Relaxed structures: InAlSbAs

Films of InAlSbAs with (11-20) faces were cut to different thicknesses. Each has the bulk's composition, and bare surfaces. Indices refer to the conventional cell of the ordered crystal (P3m1). The in-plane lattice was held at the bulk's, and all atoms relaxed.

InAlSbAs (P3m1), relaxed in HSE06:
{"group": "P3m1", "cell": {"a": 4.329, "c": 7.104}, "sites": [["Al", "1a", 0, 0, 0.5145], ["As", "1a", 0, 0, 0.8622], ["In", "1c", "2/3", "1/3", 0.988], ["Sb", "1c", "2/3", "1/3", 0.3863]]}

The (11-20) surface of InAlSbAs (P3m1), 4.3 Å film, relaxed in HSE06:
8
Lattice="7.104 0 0 0 7.4988 0 0 0 15.1589" pbc="T T F"
Sb 4.469 6.179 6.191
As 1.128 3.817 6.3
In 7.05 5.943 7.234
Al 3.33 4.058 7.255
Al 3.33 0.308 7.904
In 7.05 2.194 7.925
As 1.128 0.068 8.859
Sb 4.469 2.43 8.968

The (11-20) surface of InAlSbAs (P3m1), 4.3 Å film, relaxed in r2SCAN:
8
Lattice="7.1127 0 0 0 7.5018 0 0 0 15.1589" pbc="T T F"
Sb 4.473 6.182 6.192
As 1.132 3.819 6.306
In 7.058 5.947 7.233
Al 3.333 4.057 7.252
Al 3.333 0.306 7.907
In 7.058 2.196 7.926
As 1.132 0.068 8.853
Sb 4.473 2.431 8.967

The (11-20) surface of InAlSbAs (P3m1), 8.6 Å film, relaxed in HSE06:
16
Lattice="7.104 0 0 0 7.4988 0 0 0 19.4768" pbc="T T F"
Sb 4.346 6.388 6.187
As 1.024 3.652 6.318
In 6.957 5.866 7.016
Al 3.258 4.166 7.056
Al 3.549 7.424 8.523
In 0.207 2.53 8.562
As 1.065 0.003 8.677
Sb 4.445 2.466 8.708
As 1.065 3.752 10.8
Sb 4.445 6.216 10.769
In 0.207 6.279 10.915
Al 3.549 3.674 10.954
Al 3.258 0.417 12.421
In 6.957 2.117 12.461
As 1.024 7.401 13.159
Sb 4.346 2.639 13.29

The (11-20) surface of InAlSbAs (P3m1), 8.6 Å film, relaxed in r2SCAN:
16
Lattice="7.1127 0 0 0 7.5018 0 0 0 19.4768" pbc="T T F"
Sb 4.351 6.391 6.186
As 1.028 3.654 6.321
Al 3.264 4.163 7.043
In 6.965 5.869 7.016
Al 3.549 7.426 8.526
In 0.205 2.532 8.565
As 1.069 0.005 8.673
Sb 4.45 2.468 8.7
As 1.069 3.756 10.804
Sb 4.45 6.218 10.776
In 0.205 6.283 10.912
Al 3.549 3.676 10.951
Al 3.264 0.412 12.434
In 6.965 2.118 12.461
As 1.028 7.405 13.156
Sb 4.351 2.64 13.291

The (11-20) surface of InAlSbAs (P3m1), 13.0 Å film, relaxed in HSE06:
24
Lattice="7.104 0 0 0 7.4988 0 0 0 23.7947" pbc="T T F"
Sb 4.315 6.4 6.189
As 0.989 3.648 6.326
Al 3.229 4.17 7.03
In 6.926 5.867 7.003
Al 3.515 7.433 8.526
In 0.172 2.528 8.578
As 1.036 0.009 8.666
Sb 4.421 2.463 8.664
As 1.04 3.746 10.791
Al 3.515 3.728 10.85
Sb 4.414 6.244 10.761
In 0.151 6.255 10.853
In 0.151 2.506 12.942
Al 3.515 7.477 12.945
Sb 4.414 2.495 13.034
As 1.04 7.496 13.003
As 1.036 3.759 15.129
Sb 4.421 6.212 15.13
In 0.172 6.277 15.216
Al 3.515 3.684 15.269
Al 3.229 0.421 16.765
In 6.926 2.117 16.791
As 0.989 7.397 17.468
Sb 4.315 2.651 17.606

The (11-20) surface of InAlSbAs (P3m1), 13.0 Å film, relaxed in r2SCAN:
24
Lattice="7.1127 0 0 0 7.5018 0 0 0 23.7947" pbc="T T F"
Sb 4.32 6.404 6.187
As 0.992 3.65 6.331
Al 3.234 4.168 7.017
In 6.933 5.869 7.006
Al 3.515 7.437 8.527
In 0.171 2.528 8.582
As 1.04 0.011 8.665
Sb 4.426 2.464 8.656
As 1.046 3.748 10.793
Al 3.517 3.73 10.846
Sb 4.419 6.247 10.763
In 0.15 6.257 10.852
In 0.15 2.506 12.942
Al 3.517 7.481 12.948
Sb 4.419 2.496 13.032
As 1.046 7.499 13.001
As 1.04 3.761 15.13
Sb 4.426 6.215 15.139
In 0.171 6.279 15.213
Al 3.515 3.686 15.268
Al 3.234 0.417 16.778
In 6.933 2.118 16.789
As 0.992 7.401 17.464
Sb 4.32 2.653 17.608

The (11-20) surface of InAlSbAs (P3m1), 17.3 Å film, relaxed in HSE06:
32
Lattice="7.104 0 0 0 7.4988 0 0 0 28.1126" pbc="T T F"
Sb 4.3 6.406 6.184
As 0.971 3.649 6.327
Al 3.214 4.174 7.017
In 6.91 5.87 7
Al 3.501 7.435 8.523
In 0.16 2.533 8.584
Sb 4.408 2.465 8.646
As 1.021 0.012 8.663
As 1.023 3.741 10.803
Al 3.498 3.734 10.825
In 0.135 6.249 10.844
Sb 4.398 6.249 10.76
Al 3.497 7.485 12.944
As 1.028 0.001 12.992
In 0.129 2.497 12.96
Sb 4.404 2.489 12.995
As 1.028 3.75 15.12
Sb 4.404 6.238 15.118
Al 3.497 3.735 15.168
In 0.129 6.246 15.152
In 0.135 2.5 17.268
As 1.023 7.491 17.31
Al 3.498 7.483 17.287
Sb 4.398 2.499 17.353
As 1.021 3.761 19.449
Sb 4.408 6.214 19.466
In 0.16 6.283 19.529
Al 3.501 3.686 19.589
Al 3.214 0.424 21.095
In 6.91 2.121 21.113
As 0.971 7.399 21.786
Sb 4.3 2.657 21.928

The (11-20) surface of InAlSbAs (P3m1), 17.3 Å film, relaxed in PBEsol:
32
Lattice="7.0828 0 0 0 7.4786 0 0 0 28.1126" pbc="T T F"
Sb 4.287 6.394 6.19
As 0.963 3.641 6.355
Al 3.197 4.183 7.073
In 6.874 5.847 7.055
Al 3.493 7.402 8.532
In 0.158 2.537 8.612
As 1.019 0.022 8.685
Sb 4.398 2.447 8.664
As 1.022 3.734 10.82
Al 3.492 3.719 10.835
Sb 4.391 6.227 10.764
In 0.138 6.233 10.853
Al 3.489 7.462 12.941
As 1.025 0 12.997
In 0.129 2.487 12.965
Sb 4.393 2.479 13.003
As 1.025 3.739 15.115
In 0.129 6.226 15.147
Sb 4.393 6.219 15.11
Al 3.489 3.723 15.171
In 0.138 2.494 17.259
Sb 4.391 2.488 17.348
As 1.022 7.473 17.292
Al 3.492 7.458 17.277
As 1.019 3.761 19.428
Sb 4.398 6.186 19.448
In 0.158 6.276 19.501
Al 3.493 3.663 19.58
Al 3.197 0.444 21.039
In 6.874 2.108 21.057
As 0.963 7.381 21.758
Sb 4.287 2.655 21.922

The (11-20) surface of InAlSbAs (P3m1), 17.3 Å film, relaxed in r2SCAN:
32
Lattice="7.1127 0 0 0 7.5018 0 0 0 28.1126" pbc="T T F"
Sb 4.305 6.41 6.18
As 0.975 3.652 6.331
Al 3.219 4.172 7.005
In 6.916 5.873 7.002
Al 3.501 7.439 8.523
In 0.158 2.534 8.587
Sb 4.412 2.466 8.638
As 1.025 0.013 8.663
As 1.028 3.743 10.806
Al 3.499 3.736 10.822
In 0.134 6.251 10.845
Sb 4.404 6.252 10.761
Al 3.499 7.489 12.946
As 1.034 0 12.992
In 0.129 2.496 12.961
Sb 4.41 2.49 12.992
As 1.034 3.751 15.12
Sb 4.41 6.241 15.12
Al 3.499 3.738 15.167
In 0.129 6.247 15.151
In 0.134 2.5 17.268
As 1.028 7.494 17.307
Al 3.499 7.487 17.291
Sb 4.404 2.501 17.352
As 1.025 3.764 19.449
Sb 4.412 6.217 19.474
In 0.158 6.285 19.525
Al 3.501 3.688 19.59
Al 3.219 0.422 21.108
In 6.916 2.122 21.11
As 0.975 7.403 21.781
Sb 4.305 2.659 21.932
